Relaxed structures: Co2CuAl

In Co2CuAl, a fraction x of the Cu atoms was replaced by Ag. Every composition used one cell of 8 atoms with 2 of these sites, and the atoms and the lattice relaxed.

Co2CuAl (Fmmm), spin-polarized, relaxed in r2SCAN:
{"group": "Fmmm", "cell": {"a": 5.152, "b": 5.155, "c": 7.086}, "sites": [["Al", "4b", 0, 0, 0.5], ["Co", "8f", 0.25, 0.25, 0.25], ["Cu", "4a", 0, 0, 0]]}

Co2CuAl (started in Fmmm), spin-polarized, relaxed in PBEsol (doubtful: it relaxed to a cell whose proportions differ from the given one's by over 8%):
{"group": "I4/mmm", "cell": {"a": 3.58, "c": 7.001}, "sites": [["Al", "2b", 0, 0, 0.5], ["Co", "4d", 0, 0.5, 0.25], ["Cu", "2a", 0, 0, 0]]}

Co4CuAgAl2 (Cmmm), spin-polarized, relaxed in PBEsol (doubtful: it relaxed to a cell whose proportions differ from the given one's by over 8%):
{"group": "Cmmm", "cell": {"a": 5.2, "b": 7.038, "c": 5.234}, "sites": [["Ag", "2a", 0, 0, 0], ["Al", "2b", 0, 0.5, 0], ["Al", "2d", 0, 0, 0.5], ["Co", "8m", 0.25, 0.25, 0.2701], ["Cu", "2c", 0, 0.5, 0.5]]}

Co4CuAgAl2 (Cmmm), spin-polarized, relaxed in HSE06:
{"group": "Cmmm", "cell": {"a": 5.282, "b": 7.452, "c": 5.456}, "sites": [["Ag", "2a", 0, 0, 0], ["Al", "2b", 0, 0.5, 0], ["Al", "2d", 0, 0, 0.5], ["Co", "8m", 0.25, 0.25, 0.261], ["Cu", "2c", 0, 0.5, 0.5]]}

Co4CuAgAl2 (Cmmm), spin-polarized, relaxed in HISS:
{"group": "Cmmm", "cell": {"a": 5.339, "b": 7.396, "c": 5.463}, "sites": [["Ag", "2a", 0, 0, 0], ["Al", "2b", 0, 0.5, 0], ["Al", "2d", 0, 0, 0.5], ["Co", "8m", 0.25, 0.25, 0.26], ["Cu", "2c", 0, 0.5, 0.5]]}

Co2AgAl (Fmmm), spin-polarized, relaxed in r2SCAN (doubtful: two programs disagree under PBEsol):
{"group": "Fmmm", "cell": {"a": 5.383, "b": 5.391, "c": 7.388}, "sites": [["Ag", "4a", 0, 0, 0], ["Al", "4b", 0, 0, 0.5], ["Co", "8f", 0.25, 0.25, 0.25]]}

Co2AgAl (started in Fmmm), spin-polarized, relaxed in PBEsol (doubtful: it relaxed to a cell whose proportions differ from the given one's by over 8%):
{"group": "I4/mmm", "cell": {"a": 3.726, "c": 7.278}, "sites": [["Ag", "2a", 0, 0, 0], ["Al", "2b", 0, 0, 0.5], ["Co", "4d", 0, 0.5, 0.25]]}
